Relaxed structures: NaLiTa2O6

A uniaxial stress strained NaLiTa2O6 along [1-100]. Positive strain is tensile. Indices refer to the conventional cell of the ordered crystal (R3). The atoms and the rest of the lattice relaxed, so that the only stress is the imposed one.

NaLiTa2O6 (R3), -3% uniaxial strain along [1-100], relaxed in PBEsol (VASP):
10
Lattice="-1.509 -4.6291 -2.6882 2.9807 -4.6136 -0.0059 -1.5098 -4.6227 2.6777" pbc="T T T"
O -0.263 -5.975 -1.66
O 1.071 -8.311 -1.113
O -1.462 -8.33 -0.452
Li -0.019 -9.934 0.003
Ta -0.04 -6.965 -0.016
Na -0.005 -3.313 0.016
Ta -0.015 -0.086 0.008
O 1.504 -5.977 0.591
O -1.289 -5.978 1.056
O 0.346 -8.306 1.492

NaLiTa2O6 (R3), -1.5% uniaxial strain along [1-100], relaxed in PBEsol (VASP):
10
Lattice="-1.5257 -4.6034 -2.6812 3.0337 -4.5955 -0.0036 -1.526 -4.5995 2.6746" pbc="T T T"
O -0.277 -5.942 -1.649
O 1.089 -8.27 -1.103
O -1.479 -8.279 -0.433
Li -0.009 -9.894 0.004
Ta -0.021 -6.932 -0.009
Na -0.003 -3.32 0.008
Ta -0.008 -0.083 0.005
O 1.534 -5.943 0.574
O -1.277 -5.942 1.061
O 0.37 -8.266 1.497

NaLiTa2O6 (R3), +1.5% uniaxial strain along [1-100], relaxed in PBEsol (VASP):
10
Lattice="-1.5595 -4.557 -2.665 3.1387 -4.5653 0.0026 -1.5599 -4.5603 2.6709" pbc="T T T"
O -0.316 -5.885 -1.614
O 1.121 -8.199 -1.082
O -1.514 -8.193 -0.39
Li 0.009 -9.811 -0.01
Ta 0.021 -6.875 0.009
Na 0.005 -3.327 -0.008
Ta 0.008 -0.077 -0.004
O 1.588 -5.884 0.547
O -1.252 -5.887 1.085
O 0.417 -8.205 1.505

NaLiTa2O6 (R3), +3% uniaxial strain along [1-100], relaxed in PBEsol (VASP):
10
Lattice="-1.5751 -4.5371 -2.6577 3.1929 -4.5558 0.0067 -1.5748 -4.5447 2.6707" pbc="T T T"
O -0.337 -5.858 -1.587
O 1.142 -8.168 -1.075
O -1.526 -8.163 -0.369
Li 0.003 -9.766 -0.03
Ta 0.047 -6.851 0.019
Na 0.014 -3.33 -0.016
Ta 0.017 -0.073 -0.009
O 1.617 -5.861 0.54
O -1.228 -5.877 1.112
O 0.448 -8.191 1.506

NaLiTa2O6 (R3), +3% uniaxial strain along [1-100], other dimensions held, relaxed in PBEsol (VASP):
10
Lattice="-1.5893 -4.5791 -2.6725 3.1786 -4.5791 0 -1.5893 -4.5791 2.6725" pbc="T T T"
O -0.373 -5.919 -1.598
O 1.101 -8.243 -1.093
O -1.559 -8.231 -0.368
Li -0.005 -9.814 -0.046
Ta 0.028 -6.899 0.013
Na 0.003 -3.343 -0.016
Ta 0.023 -0.072 -0.007
O 1.594 -5.905 0.511
O -1.238 -5.918 1.108
O 0.426 -8.248 1.495
